Relaxed structures: TiIr

In TiIr, every Ti atom was replaced by V, Hf or Ta. Each began in the structure of TiIr, and the atoms and the lattice relaxed within its symmetry.

TiIr (Pm-3m), unstable to distortion according to a learned potential, relaxed in LDA (VASP):
{"group": "Pm-3m", "cell": {"a": 3.067}, "sites": [["Ir", "1b", 0.5, 0.5, 0.5], ["Ti", "1a", 0, 0, 0]]}

TiIr (Pm-3m), unstable to distortion according to a learned potential, relaxed in vdW-DF3-opt1 (Quantum ESPRESSO):
{"group": "Pm-3m", "cell": {"a": 3.093}, "sites": [["Ir", "1b", 0.5, 0.5, 0.5], ["Ti", "1a", 0, 0, 0]]}

VIr (Pm-3m), spin-polarized, unstable to distortion according to a learned potential, relaxed in r2SCAN (VASP):
{"group": "Pm-3m", "cell": {"a": 3.048}, "sites": [["Ir", "1b", 0.5, 0.5, 0.5], ["V", "1a", 0, 0, 0]]}

VIr (Pm-3m), spin-polarized, unstable to distortion according to a learned potential, relaxed in PBEsol (Quantum ESPRESSO):
{"group": "Pm-3m", "cell": {"a": 3.017}, "sites": [["Ir", "1b", 0.5, 0.5, 0.5], ["V", "1a", 0, 0, 0]]}

VIr (Pm-3m), spin-polarized, unstable to distortion according to a learned potential, relaxed in LDA (VASP) (doubtful):
{"group": "Pm-3m", "cell": {"a": 2.997}, "sites": [["Ir", "1b", 0.5, 0.5, 0.5], ["V", "1a", 0, 0, 0]]}

HfIr (Pm-3m), unstable to distortion according to a learned potential, relaxed in r2SCAN (VASP):
{"group": "Pm-3m", "cell": {"a": 3.263}, "sites": [["Hf", "1a", 0, 0, 0], ["Ir", "1b", 0.5, 0.5, 0.5]]}

HfIr (Pm-3m), unstable to distortion according to a learned potential, relaxed in PBEsol (Quantum ESPRESSO):
{"group": "Pm-3m", "cell": {"a": 3.245}, "sites": [["Hf", "1a", 0, 0, 0], ["Ir", "1b", 0.5, 0.5, 0.5]]}

HfIr (Pm-3m), unstable to distortion according to a learned potential, relaxed in LDA (VASP):
{"group": "Pm-3m", "cell": {"a": 3.224}, "sites": [["Hf", "1a", 0, 0, 0], ["Ir", "1b", 0.5, 0.5, 0.5]]}

TaIr (Pm-3m), unstable to distortion according to a learned potential, relaxed in LDA (VASP):
{"group": "Pm-3m", "cell": {"a": 3.166}, "sites": [["Ir", "1b", 0.5, 0.5, 0.5], ["Ta", "1a", 0, 0, 0]]}

TaIr (Pm-3m), unstable to distortion according to a learned potential, relaxed in vdW-DF3-opt1 (Quantum ESPRESSO):
{"group": "Pm-3m", "cell": {"a": 3.188}, "sites": [["Ir", "1b", 0.5, 0.5, 0.5], ["Ta", "1a", 0, 0, 0]]}

HfIr (Pm-3m), held on the lattice of TiIr, relaxed in r2SCAN (VASP):
{"group": "Pm-3m", "cell": {"a": 3.108}, "sites": [["Hf", "1a", 0, 0, 0], ["Ir", "1b", 0.5, 0.5, 0.5]]}

HfIr (Pm-3m), held on the lattice of TiIr, relaxed in PBEsol (Quantum ESPRESSO):
{"group": "Pm-3m", "cell": {"a": 3.083}, "sites": [["Hf", "1a", 0, 0, 0], ["Ir", "1b", 0.5, 0.5, 0.5]]}

HfIr (Pm-3m), held on the lattice of TiIr, relaxed in LDA (VASP):
{"group": "Pm-3m", "cell": {"a": 3.067}, "sites": [["Hf", "1a", 0, 0, 0], ["Ir", "1b", 0.5, 0.5, 0.5]]}
